Relaxed structures: In3GaSe4

The amount of Sn in In3GaSe4 was varied, by putting it in place of one In atom (site 1 of 3) in cells of 32 and 16 atoms. In each cell the atoms and the lattice relaxed.

In3GaSe4 (Pm), relaxed in LDA (CP2K):
{"group": "Pm", "cell": {"a": 6.796, "b": 3.916, "c": 8.45, "beta": 105.77}, "sites": [["Ga", "1a", 0.0058, 0, 0.0024], ["In", "1a", 0.8966, 0, 0.6824], ["In", "1b", 0.3842, 0.5, 0.6603], ["In", "1b", 0.4955, 0.5, 0.9964], ["Se", "1a", 0.1599, 0, 0.5051], ["Se", "1a", 0.3704, 0, 0.1529], ["Se", "1b", 0.6779, 0.5, 0.5164], ["Se", "1b", 0.8943, 0.5, 0.138]]}

Sn substituting for In (site 1 of 3) in In3GaSe4 (Pm), 8.33% Sn, relaxed in PBE+D3(BJ) (GPAW):
32
Lattice="4.5523 0 8.1854 -6.8824 7.946 0.0298 -6.8824 -7.946 0.0298" pbc="T T T"
Ga -6.862 0 0.045
Ga -6.857 -3.955 0.059
Ga -6.857 3.955 0.059
Ga -0.044 0 0.172
Se -7.976 -5.875 1.219
Se -7.948 -1.979 1.161
Se -7.948 1.979 1.161
Se -7.976 5.875 1.219
Se -4.679 -3.981 1.278
Se -11.538 0 1.315
Se -4.684 0 1.284
Se -4.679 3.981 1.278
Se -6.899 0 4.095
Se -0.068 0 4.132
Se -3.421 -5.964 4.23
Se -6.947 -3.98 4.163
Se -3.417 -1.996 4.225
Se -3.417 1.996 4.225
Se -6.947 3.98 4.163
Se -3.421 5.964 4.23
In -5.756 -1.997 5.426
In 1.101 -1.979 5.42
In -5.756 1.997 5.426
In 1.101 1.979 5.42
In -2.282 -3.959 5.603
Sn -9.128 0 5.6
In -2.301 0 5.588
In -2.282 3.959 5.603
In -5.808 -1.984 8.193
In 1.077 -1.988 8.187
In -5.808 1.984 8.193
In 1.077 1.988 8.187

Sn substituting for In (site 1 of 3) in In3GaSe4 (Pm), 8.33% Sn, relaxed in LDA (CP2K):
32
Lattice="4.5217 0 8.0936 -6.8183 7.8462 0.0196 -6.8183 -7.8462 0.0196" pbc="T T T"
Ga -6.771 -3.902 0.05
Ga -6.796 0 0.038
Ga -6.771 3.902 0.05
Ga 0.01 0 0.124
Se -7.868 -5.849 1.135
Se -7.856 -1.959 1.143
Se -7.856 1.959 1.143
Se -7.868 5.849 1.135
Se -4.642 -3.93 1.28
Se -11.438 0 1.259
Se -4.67 0 1.286
Se -4.642 3.93 1.28
Se -6.879 -3.938 4.073
Se -6.879 0 4.081
Se -0.072 0 4.061
Se -6.879 3.938 4.073
Se -3.381 -5.901 4.206
Se -3.388 -1.968 4.161
Se -3.388 1.968 4.161
Se -3.381 5.901 4.206
In -5.704 -1.994 5.358
In 1.07 -1.949 5.365
In 1.07 1.949 5.365
In -5.704 1.994 5.358
In -2.239 -3.892 5.536
Sn -9.06 0 5.531
In -2.274 0 5.519
In -2.239 3.892 5.536
In -5.72 -1.981 8.093
In 1.065 -1.955 8.102
In -5.72 1.981 8.093
In 1.065 1.955 8.102

Sn substituting for In (site 1 of 3) in In3GaSe4 (Pm), 16.7% Sn, relaxed in PBE+D3(BJ) (GPAW):
16
Lattice="0 7.9512 0 6.853 -3.9756 -0.0971 -4.4525 0 -8.1888" pbc="T T T"
Ga 2.407 0 -8.247
Ga 2.201 3.976 -8.164
Se 1.267 -1.868 -7.064
Se 1.267 1.868 -7.064
Se -2.356 0 -6.985
Se -2.24 3.976 -6.983
Se 2.472 0 -4.271
Se 2.28 3.976 -4.103
Se -1.012 1.961 -3.986
Se -1.012 5.991 -3.986
In 3.496 -1.991 -2.854
In 3.496 1.991 -2.854
Sn 0.242 0 -2.664
In 0.086 3.976 -2.605
In 3.346 -1.946 -0.086
In 3.346 1.946 -0.086

Sn substituting for In (site 1 of 3) in In3GaSe4 (Pm), 16.7% Sn, relaxed in LDA (CP2K):
16
Lattice="0 7.8538 0 6.7839 -3.9269 -0.0843 -4.4217 0 -8.0964" pbc="T T T"
Ga 2.374 0 -8.136
Ga 2.2 3.927 -8.076
Se 1.256 -1.867 -6.993
Se 1.256 1.867 -6.993
Se -2.344 0 -6.902
Se -2.245 3.927 -6.881
Se 2.417 0 -4.202
Se 2.251 3.927 -4.065
Se -1.011 1.941 -3.939
Se -1.011 5.913 -3.939
In 3.448 -1.973 -2.807
In 3.448 1.973 -2.807
Sn 0.209 0 -2.637
In 0.09 3.927 -2.564
In 3.315 1.934 -0.075
In 3.315 5.919 -0.075
